Relaxed structures: SnZnS2

A second layer was laid on a sheet of SnZnS2, in different stackings. The atoms and the in-plane lattice relaxed, and the threefold axis kept the layers from sliding.

A sheet of SnZnS2, relaxed in r2SCAN+rVV10:
4
Lattice="3.8087 0 0 -1.9044 3.2984 0 0 0 17.6956" pbc="T T F"
S 0 2.199 6.663
Zn 1.904 1.099 6.925
S 1.904 1.099 9.813
Sn 0 2.199 11.221

A sheet of SnZnS2, relaxed in rVV10:
4
Lattice="3.8678 0 0 -1.9339 3.3496 0 0 0 17.6956" pbc="T T F"
S 0 2.233 6.616
Zn 1.934 1.117 6.923
S 1.934 1.117 9.825
Sn 0 2.233 11.259

A sheet of SnZnS2, two layers, parallel, S over S, relaxed in r2SCAN+rVV10:
8
Lattice="3.7889 0 0 -1.8945 3.2813 0 0 0 25.2882" pbc="T T F"
S 1.894 1.094 6.413
Zn 0 0 6.889
S 0 0 9.564
Sn 1.894 1.094 11.004
S 0 0 14.204
Zn 0 2.188 14.696
S 0 2.188 17.345
Sn 0 0 18.782

A sheet of SnZnS2, two layers, parallel, S over S, relaxed in rVV10:
8
Lattice="3.8508 0 0 -1.9254 3.3349 0 0 0 25.2882" pbc="T T F"
S 1.925 1.112 6.375
Zn 0 0 6.894
S 0 0 9.589
Sn 1.925 1.112 11.053
S 0 0 14.135
Zn 0 2.223 14.692
S 0 2.223 17.347
Sn 0 0 18.813

A sheet of SnZnS2, two layers, parallel, S over a hollow, relaxed in r2SCAN+rVV10:
8
Lattice="3.7952 0 0 -1.8976 3.2867 0 0 0 25.2882" pbc="T T F"
S 1.898 1.096 6.397
Zn 0 0 6.859
S 0 0 9.539
Sn 1.898 1.096 10.972
S 0 2.191 14.241
Zn 1.898 1.096 14.706
S 1.898 1.096 17.376
Sn 0 2.191 18.807

A sheet of SnZnS2, two layers, parallel, S over a hollow, relaxed in rVV10:
8
Lattice="3.8564 0 0 -1.9282 3.3397 0 0 0 25.2882" pbc="T T F"
S 1.928 1.113 6.362
Zn 0 0 6.873
S 0 0 9.567
Sn 1.928 1.113 11.023
S 0 2.226 14.163
Zn 1.928 1.113 14.706
S 1.928 1.113 17.371
Sn 0 2.226 18.833

A sheet of SnZnS2, two layers, turned 180°, S over S, relaxed in r2SCAN+rVV10:
8
Lattice="3.7925 0 0 -1.8963 3.2844 0 0 0 25.2882" pbc="T T F"
S 1.896 1.095 6.375
Zn 0 0 6.831
S 0 0 9.526
Sn 1.896 1.095 10.961
S 0 0 14.257
Zn 1.896 1.095 14.719
S 1.896 1.095 17.399
Sn 0 0 18.831

A sheet of SnZnS2, two layers, turned 180°, S over S, relaxed in rVV10:
8
Lattice="3.8513 0 0 -1.9256 3.3353 0 0 0 25.2882" pbc="T T F"
S 1.926 1.112 6.316
Zn 0 0 6.827
S 0 0 9.536
Sn 1.926 1.112 10.997
S 0 0 14.201
Zn 1.926 1.112 14.731
S 1.926 1.112 17.415
Sn 0 0 18.876

A sheet of SnZnS2, two layers, turned 180°, S over a hollow, relaxed in r2SCAN+rVV10:
8
Lattice="3.792 0 0 -1.896 3.284 0 0 0 25.2882" pbc="T T F"
S 1.896 1.095 6.44
Zn 0 0 6.92
S 0 0 9.585
Sn 1.896 1.095 11.022
S 0 2.189 14.181
Zn 0 0 14.678
S 0 0 17.317
Sn 0 2.189 18.754

A sheet of SnZnS2, two layers, turned 180°, S over a hollow, relaxed in rVV10:
8
Lattice="3.8598 0 0 -1.9299 3.3427 0 0 0 25.2882" pbc="T T F"
S 1.93 1.114 6.459
Zn 0 0 6.966
S 0 0 9.651
Sn 1.93 1.114 11.105
S 0 2.228 14.065
Zn 0 0 14.648
S 0 0 17.268
Sn 0 2.228 18.736
